Relaxed structures: CaCrP2O7

One point defect at a time was put into CaCrP2O7: O vacancy (site 1 of 7); Cr-on-P antisite (site 1 of 2); Ca-on-Cr antisite. The perfect cell has 44 atoms. Its lattice was held, and the atoms relaxed.

CaCrP2O7 (P-1), spin-polarized, not the ground state, relaxed in r2SCAN:
{"group": "P-1", "cell": {"a": 6.212, "b": 6.461, "c": 7.108, "alpha": 82.46, "beta": 88.4, "gamma": 68.15}, "sites": [["Ca", "2i", 0.214, 0.2663, 0.3797], ["Cr", "2i", 0.2308, 0.8843, 0.8349], ["O", "2i", 0.1009, 0.9903, 0.2579], ["O", "2i", 0.1451, 0.6205, 0.4594], ["O", "2i", 0.1644, 0.5903, 0.8689], ["O", "2i", 0.2474, 0.1964, 0.7863], ["O", "2i", 0.3885, 0.8482, 0.5193], ["O", "2i", 0.4271, 0.2501, 0.0843], ["O", "2i", 0.4459, 0.6333, 0.235], ["P", "2i", 0.2634, 0.7754, 0.3757], ["P", "2i", 0.3332, 0.348, 0.8818]]}

CaCrP2O7 (P-1), spin-polarized, not the ground state, relaxed in PBEsol:
{"group": "P-1", "cell": {"a": 6.154, "b": 6.44, "c": 7.197, "alpha": 81.99, "beta": 88.33, "gamma": 68.42}, "sites": [["Ca", "2i", 0.2131, 0.2708, 0.3746], ["Cr", "2i", 0.231, 0.8816, 0.8328], ["O", "2i", 0.0972, 0.9968, 0.2635], ["O", "2i", 0.1408, 0.6206, 0.4608], ["O", "2i", 0.1637, 0.5898, 0.8644], ["O", "2i", 0.2469, 0.1911, 0.7918], ["O", "2i", 0.3926, 0.8471, 0.5198], ["O", "2i", 0.4298, 0.2528, 0.0847], ["O", "2i", 0.4409, 0.6358, 0.2352], ["P", "2i", 0.2616, 0.7775, 0.3783], ["P", "2i", 0.3356, 0.3456, 0.8818]]}

CaCrP2O7 (P-1), spin-polarized, not the ground state, relaxed in r2SCAN+rVV10:
{"group": "P-1", "cell": {"a": 6.221, "b": 6.429, "c": 6.986, "alpha": 82.74, "beta": 88.28, "gamma": 67.93}, "sites": [["Ca", "2i", 0.2169, 0.262, 0.3826], ["Cr", "2i", 0.2279, 0.8888, 0.839], ["O", "2i", 0.106, 0.9847, 0.2486], ["O", "2i", 0.1458, 0.6195, 0.4621], ["O", "2i", 0.16, 0.5948, 0.8769], ["O", "2i", 0.2451, 0.2017, 0.7803], ["O", "2i", 0.3845, 0.8525, 0.5201], ["O", "2i", 0.4283, 0.2455, 0.0849], ["O", "2i", 0.4532, 0.6227, 0.2384], ["P", "2i", 0.2648, 0.7726, 0.3748], ["P", "2i", 0.3297, 0.352, 0.882]]}

A neutral O vacancy (site 1 of 7) in CaCrP2O7 (P-1), 44-atom cell, spin-polarized, not the ground state, relaxed in r2SCAN:
43
Lattice="-3.7972 6.0036 0.0469 -2.2182 -5.1248 7.0024 6.4096 0.8569 7.0553" pbc="T T T"
Cr -1.134 0.8 1.158
O -1.883 4.036 1.646
O 0.673 0.21 1.844
P -2.593 5.018 2.688
O -3.69 4.188 3.303
O -1.953 1.362 3.38
O -1.576 5.543 3.686
O 0.158 2.721 3.811
Ca -1.983 -0.976 4.177
P -0.928 1.861 4.392
Ca 0.587 4.899 4.52
O -0.429 0.622 5.146
O -1.65 2.814 5.44
O 2.157 1.825 5.537
O -3.975 1.836 5.607
Cr 1.337 -0.028 5.878
O 0.312 -1.755 6.203
P 3.057 2.836 6.215
O 2.565 4.275 6.16
P -3.033 2.803 6.291
O -3.108 -0.739 6.369
O 3.15 -0.765 6.511
O 3.453 2.407 7.634
O -2.615 2.36 7.698
P -2.716 -1.147 7.796
O -2.296 -2.599 7.879
P 3.462 -1.162 7.961
O 0.165 3.396 8.137
Cr -0.801 1.561 8.313
O -1.746 -0.197 8.451
O 4.403 -0.173 8.64
O 2.06 -1.107 8.726
P 1.122 0.043 9.503
Ca -0.085 -3.155 9.694
Ca 2.279 2.914 9.736
O 0.208 -0.924 10.266
O 2.127 0.696 10.496
O -1.658 2.143 10.457
O 4.157 -2.39 10.914
P 3.045 -3.24 11.465
O 2.2 -2.226 12.354
O -0.295 1.632 12.437
Cr 1.506 0.898 12.919

A neutral O vacancy (site 1 of 7) in CaCrP2O7 (P-1), 44-atom cell, spin-polarized, not the ground state, relaxed in PBEsol:
43
Lattice="-3.7679 5.9988 0.073 -2.1841 -5.08 7.0551 6.3552 0.883 7.147" pbc="T T T"
Cr -1.119 0.824 1.202
O -1.884 4.072 1.667
O 0.661 0.267 1.92
P -2.569 5.04 2.757
O -1.96 1.39 3.43
O -3.672 4.193 3.357
O -1.532 5.538 3.756
O 0.183 2.733 3.866
Ca -1.984 -0.95 4.188
P -0.907 1.859 4.44
Ca 0.577 4.887 4.645
O -0.408 0.585 5.153
O -1.592 2.801 5.536
O -3.944 1.833 5.742
O 2.121 1.822 5.655
Cr 1.326 -0.02 5.944
O 0.332 -1.737 6.248
O 2.539 4.289 6.232
P 3.042 2.843 6.304
O -3.088 -0.73 6.416
P -2.981 2.81 6.392
O 3.113 -0.738 6.597
O 3.453 2.448 7.738
O -2.549 2.406 7.82
P -2.682 -1.095 7.861
O -2.259 -2.553 7.984
P 3.417 -1.106 8.066
O 0.168 3.444 8.292
Cr -0.768 1.609 8.445
O -1.683 -0.141 8.479
O 4.365 -0.105 8.74
O 2.005 -1.043 8.823
P 1.075 0.129 9.611
Ca -0.064 -3.07 9.761
Ca 2.258 2.979 9.808
O 0.18 -0.856 10.39
O 2.103 0.784 10.591
O -1.651 2.203 10.574
O 4.162 -2.336 11.023
P 3.042 -3.197 11.563
O 2.212 -2.177 12.477
O -0.275 1.647 12.548
Cr 1.501 0.939 13.066

A neutral O vacancy (site 1 of 7) in CaCrP2O7 (P-1), 44-atom cell, spin-polarized, not the ground state, relaxed in r2SCAN+rVV10:
43
Lattice="-3.7989 5.9619 0.0219 -2.2196 -5.118 6.9039 6.4236 0.8295 6.94" pbc="T T T"
Cr -1.13 0.759 1.101
O -1.874 3.937 1.641
O 0.691 0.166 1.748
P -2.6 4.965 2.625
O -1.941 1.316 3.302
O -3.7 4.162 3.266
O -1.592 5.526 3.615
O 0.162 2.689 3.712
Ca -1.993 -0.975 4.126
P -0.929 1.849 4.31
Ca 0.585 4.872 4.388
O -0.445 0.64 5.121
O -1.674 2.841 5.302
O 2.164 1.817 5.398
O -3.982 1.831 5.461
Cr 1.338 -0.022 5.801
P 3.057 2.818 6.102
O 2.564 4.257 6.089
O 0.297 -1.734 6.167
P -3.043 2.784 6.172
O -3.11 -0.723 6.276
O 3.159 -0.77 6.39
O 3.457 2.342 7.503
O -2.608 2.285 7.554
O -2.286 -2.641 7.704
P -2.713 -1.191 7.682
P 3.488 -1.21 7.822
O 0.192 3.305 7.935
Cr -0.783 1.486 8.146
O -1.756 -0.251 8.376
O 4.433 -0.23 8.51
O 2.098 -1.181 8.607
P 1.146 -0.016 9.34
Ca -0.068 -3.194 9.558
Ca 2.303 2.856 9.582
O 0.229 -0.971 10.115
O 2.14 0.653 10.335
O -1.638 2.067 10.267
O 4.168 -2.407 10.728
P 3.055 -3.243 11.293
O 2.196 -2.207 12.14
O -0.3 1.612 12.276
Cr 1.509 0.873 12.722

A neutral Ca-on-Cr antisite in CaCrP2O7 (P-1), 44-atom cell, spin-polarized, not the ground state, relaxed in r2SCAN:
44
Lattice="-3.7972 6.0036 0.0469 -2.2182 -5.1248 7.0024 6.4096 0.8569 7.0553" pbc="T T T"
Cr -1.164 0.835 1.151
O 0.666 0.044 1.512
O -1.791 4.008 1.488
P -2.582 4.956 2.503
O -3.656 4.114 3.133
O -1.918 1.367 3.355
O -1.642 5.596 3.503
O 0.171 2.754 3.784
Ca -1.799 -1.025 4.265
P -0.921 1.908 4.371
Ca 0.528 4.951 4.478
O -0.424 0.705 5.17
O -3.95 1.943 5.412
O -1.64 2.914 5.378
O 2.162 1.743 5.543
Cr 1.304 0.01 5.901
O 0.259 -1.688 6.108
P -3.053 2.881 6.169
O 2.324 4.172 6.23
P 2.955 2.802 6.27
O -2.75 -0.762 6.386
O 3.085 -0.732 6.525
O -2.713 2.399 7.587
O 3.407 2.41 7.684
P -2.508 -1.162 7.823
O -2.123 -2.623 7.986
P 3.471 -1.124 7.951
O 0.144 3.444 8.105
Cr -0.916 1.696 8.274
O -1.663 -0.176 8.595
O 4.382 -0.114 8.623
O 2.084 -1.116 8.786
O 0.841 1.056 8.986
Ca -0.169 -3.171 9.608
P 1.337 -0.142 9.801
Ca 2.217 2.771 9.875
O 1.999 -3.718 10.385
O 0.247 -0.999 10.373
O 2.307 0.413 10.836
O 4.059 -2.345 10.932
P 2.917 -3.17 11.469
O 2.114 -2.16 12.422
O -0.44 1.657 12.381
Ca 1.515 0.865 13.184

A neutral Ca-on-Cr antisite in CaCrP2O7 (P-1), 44-atom cell, spin-polarized, not the ground state, relaxed in PBEsol:
44
Lattice="-3.7679 5.9988 0.073 -2.1841 -5.08 7.0551 6.3552 0.883 7.147" pbc="T T T"
Cr -1.148 0.858 1.194
O 0.665 0.088 1.541
O -1.787 4.028 1.509
P -2.551 4.98 2.556
O -3.633 4.134 3.187
O -1.906 1.374 3.394
O -1.589 5.61 3.548
O 0.213 2.743 3.812
Ca -1.784 -1.012 4.32
P -0.891 1.906 4.407
Ca 0.506 4.907 4.623
O -0.413 0.689 5.212
O -1.578 2.946 5.423
O -3.889 1.942 5.477
O 2.114 1.746 5.692
Cr 1.284 0.023 5.981
O 0.257 -1.666 6.127
P -2.995 2.899 6.226
O 2.297 4.189 6.323
O -2.745 -0.745 6.428
P 2.936 2.813 6.384
O 3.035 -0.713 6.618
O -2.646 2.443 7.66
O 3.404 2.46 7.813
P -2.474 -1.111 7.876
O -2.089 -2.58 8.067
P 3.429 -1.071 8.061
O 0.146 3.49 8.261
Cr -0.891 1.75 8.389
O -1.594 -0.122 8.616
O 4.348 -0.046 8.718
O 2.035 -1.056 8.898
O 0.828 1.145 9.15
Ca -0.143 -3.091 9.633
P 1.315 -0.079 9.947
Ca 2.208 2.822 10.024
O 1.96 -3.618 10.461
O 0.218 -0.945 10.51
O 2.305 0.458 10.982
O 4.055 -2.292 11.055
P 2.893 -3.125 11.563
O -0.438 1.658 12.462
O 2.12 -2.124 12.565
Ca 1.485 0.935 13.359

A neutral Ca-on-Cr antisite in CaCrP2O7 (P-1), 44-atom cell, spin-polarized, not the ground state, relaxed in r2SCAN+rVV10:
44
Lattice="-3.7989 5.9619 0.0219 -2.2196 -5.118 6.9039 6.4236 0.8295 6.94" pbc="T T T"
Cr -1.16 0.8 1.099
O 0.67 0.013 1.471
O -1.784 3.933 1.454
P -2.582 4.893 2.45
O -3.656 4.061 3.088
O -1.922 1.343 3.287
O -1.649 5.547 3.447
O 0.156 2.748 3.703
Ca -1.797 -1.014 4.172
P -0.93 1.902 4.298
Ca 0.536 4.942 4.356
O -0.426 0.71 5.111
O -3.974 1.938 5.299
O -1.664 2.909 5.289
O 2.177 1.735 5.381
Cr 1.31 0.013 5.812
O 0.25 -1.667 6.084
P 2.953 2.781 6.148
P -3.076 2.856 6.077
O 2.32 4.149 6.146
O -2.731 -0.755 6.277
O 3.105 -0.726 6.402
O -2.731 2.327 7.478
O 3.404 2.337 7.546
P -2.497 -1.202 7.7
O -2.11 -2.664 7.826
P 3.497 -1.168 7.81
O 0.165 3.356 7.902
Cr -0.913 1.628 8.109
O -1.67 -0.225 8.504
O 4.406 -0.169 8.504
O 2.116 -1.192 8.654
O 0.862 0.979 8.769
Ca -0.163 -3.206 9.506
P 1.352 -0.192 9.624
Ca 2.226 2.704 9.687
O 2.028 -3.766 10.237
O 0.263 -1.033 10.218
O 4.072 -2.36 10.743
O 2.313 0.395 10.652
P 2.937 -3.173 11.307
O 2.116 -2.137 12.216
O -0.429 1.644 12.239
Ca 1.543 0.821 12.969
